Crystal record: Na3PSe4 (Pmn21)

This crystal was modelled from Ag3PSe4 (Pmn21) by replacing Ag by Na.

Structure relaxed by PBEsol in the program GPAW. Also run on that structure: the hybrid HSE06 (VASP). Relaxed separately: the machine-learned potential PET-MAD-S 1.6.

Computing times, on virtual CPUs of a shared Intel Xeon server
Method | k-points | One run
PBEsol (GPAW) | 3×3×4 | 3.4 min on 2 CPUs
r2SCAN (VASP) | 3×3×4 | not given
HLE17 (VASP) | 3×3×4 | not given
SOGGA11-X (VASP) | 2×2×2 | not given
HSE06 (VASP) | 2×2×2 | not given
PET-MAD-S 1.6 | n/a | under 1 s on 1 CPU
One run is the wall time to compute the 16-atom cell from scratch, at fixed geometry with those k-points, plus any analysis of its bands, orbitals and charges, which differs between methods.

The formation energy's elemental references include orthorhombic P.

The crystal is orthorhombic (Pmn21). Its primitive cell in extended XYZ format, in Å:
16
Lattice="8.7842 0 0 0 7.6168 0 0 0 7.0994" pbc="T T T"
P 0 1.509 3.786
P 4.392 6.108 0.236
Se 0 7.076 2.956
Se 4.392 0.541 6.506
Se 0 1.474 5.994
Se 4.392 6.143 2.444
Se 1.817 2.577 3.104
Se 2.575 5.04 6.654
Se 6.967 2.577 3.104
Se 6.209 5.04 6.654
Na 0 6.491 0.088
Na 4.392 1.126 3.638
Na 2.084 5.35 3.839
Na 2.308 2.266 0.29
Na 6.7 5.35 3.839
Na 6.476 2.266 0.29

Method | Band gap (eV) | Formation energy (eV/atom) | Volume per atom (Å³) | Bulk modulus (GPa)
PBEsol | 1.84 | −0.656 | 29.69 | n/a
HSE06 | 2.95 | n/a | n/a | n/a
PET-MAD-S 1.6 | n/a | −0.843 | 29.80 | 22

In PBEsol the gap is direct; the valence edge is mainly Se p; the conduction edge is mainly Se p, P s and Se s. SOGGA11-X typically makes a semiconductor's gap 1.6 eV too wide. The hybrid SOGGA11-X in the program VASP disagrees on the band gap, giving 4.56 eV.

A sample of this composition has been made, with a cell that fits I-43m (quoted by Xiong et al., 2018).

At 0 K, PBEsol finds a vibration that is very soft or unstable.